Relaxed structures: BaTiO3

One point defect at a time was put into BaTiO3: O vacancy (next to 2 Ti); O vacancy (next to 1 Ti); Ba vacancy. The perfect cell has 30 atoms. Its lattice was held, and the atoms relaxed.

BaTiO3 (Pm), relaxed in r2SCAN (VASP):
{"group": "Pm", "cell": {"a": 3.981, "b": 3.981, "c": 4.085, "beta": 90.0}, "sites": [["Ba", "1b", 0.4998, 0.5, 0.5827], ["O", "1a", 0.0002, 0, 0.5504], ["O", "1a", 0.5006, 0, 0.064], ["O", "1b", 0.0003, 0.5, 0.064], ["Ti", "1a", 0.9992, 0, 0.0989]]}

A neutral O vacancy (next to 2 Ti) in BaTiO3 (Pm), 30-atom cell, spin-polarized, relaxed in r2SCAN (VASP) (doubtful: the cell, or its vacuum, may be too small for this result):
29
Lattice="3.981 3.981 -4.0849 3.981 -3.981 -4.0849 -3.981 0 -8.1697" pbc="T T T"
Ti 3.981 -0.101 -15.976
O 3.982 0.062 -14.103
Ba 1.99 -1.991 -13.975
Ba 1.981 1.991 -13.974
O 1.95 -0.072 -11.987
O 5.974 0.016 -11.972
O 0 1.991 -12.016
Ti 3.978 0 -11.877
Ti 0 0.101 -11.891
O 0 -0.062 -10.018
O 3.976 -0.001 -9.985
Ba 2.023 -1.991 -9.852
Ba 2.018 1.991 -9.852
O -0.05 -1.991 -7.888
O 4.034 -1.991 -7.896
O 1.993 -0.016 -7.887
O -2.031 0.072 -7.902
O 6.014 0.073 -7.896
O 0.014 1.991 -7.931
O 3.968 1.991 -7.863
Ti -0.003 0 -7.792
Ti 3.978 0 -7.783
O -0.005 0.001 -5.9
O 3.986 -0.043 -5.867
Ba 1.962 -1.991 -5.831
Ba 1.966 1.991 -5.831
O 2.033 -0.073 -3.811
Ti -0.003 0 -3.698
O 0.005 0.043 -1.783

A neutral O vacancy (next to 1 Ti) in BaTiO3 (Pm), 30-atom cell, spin-polarized, relaxed in r2SCAN (VASP) (doubtful: the cell, or its vacuum, may be too small for this result):
{"group": "C2/m", "cell": {"a": 11.408, "b": 7.962, "c": 9.088, "beta": 109.76}, "sites": [["Ba", "4h", 0, 0.2474, 0.5], ["Ba", "8j", 0.1651, 0.2507, 0.167], ["O", "2a", 0, 0, 0], ["O", "4f", 0.25, 0.25, 0.5], ["O", "4i", 0.0821, 0.5, 0.3266], ["O", "4i", 0.0828, 0, 0.3338], ["O", "4i", 0.1664, 0, 0.6674], ["O", "4i", 0.1673, 0.5, 0.6645], ["O", "4i", 0.2465, 0.5, 0.9998], ["O", "8j", 0.0827, 0.2531, 0.8364], ["Ti", "4i", 0.0827, 0, 0.8356], ["Ti", "4i", 0.0921, 0.5, 0.8165], ["Ti", "4i", 0.2458, 0, 0.5069]]}

A neutral Ba vacancy in BaTiO3 (Pm), 30-atom cell, spin-polarized, relaxed in r2SCAN (VASP):
29
Lattice="3.981 3.981 -4.0849 3.981 -3.981 -4.0849 -3.981 0 -8.1697" pbc="T T T"
Ti 3.996 0.038 -15.87
O 3.95 -0.029 -14.059
Ba 1.991 1.991 -13.986
Ba 1.964 -1.991 -13.947
O -0.01 -1.991 -12.012
O 2.004 0.038 -12.012
O 5.986 -0.033 -11.955
O 0.023 1.991 -11.976
Ti 0.015 -0.038 -11.785
Ti 3.926 -0.021 -11.833
O -0.031 0.029 -9.974
O 4.014 0.028 -9.989
Ba 1.967 1.991 -9.87
O 4.025 -1.991 -7.9
O -1.977 -0.038 -7.927
O 2.005 0.033 -7.87
O 6.028 0 -7.921
O 0.028 1.991 -7.919
O 3.996 1.991 -7.945
O -0.026 -1.991 -7.846
Ti 3.9 -0.029 -7.836
Ti -0.056 0.021 -7.748
O 4.002 0 -5.975
O 0.032 -0.028 -5.905
Ba 2 -1.991 -5.838
Ba 1.985 1.991 -5.778
Ti -0.081 0.029 -3.751
O 2.047 0 -3.836
O 0.021 0 -1.89
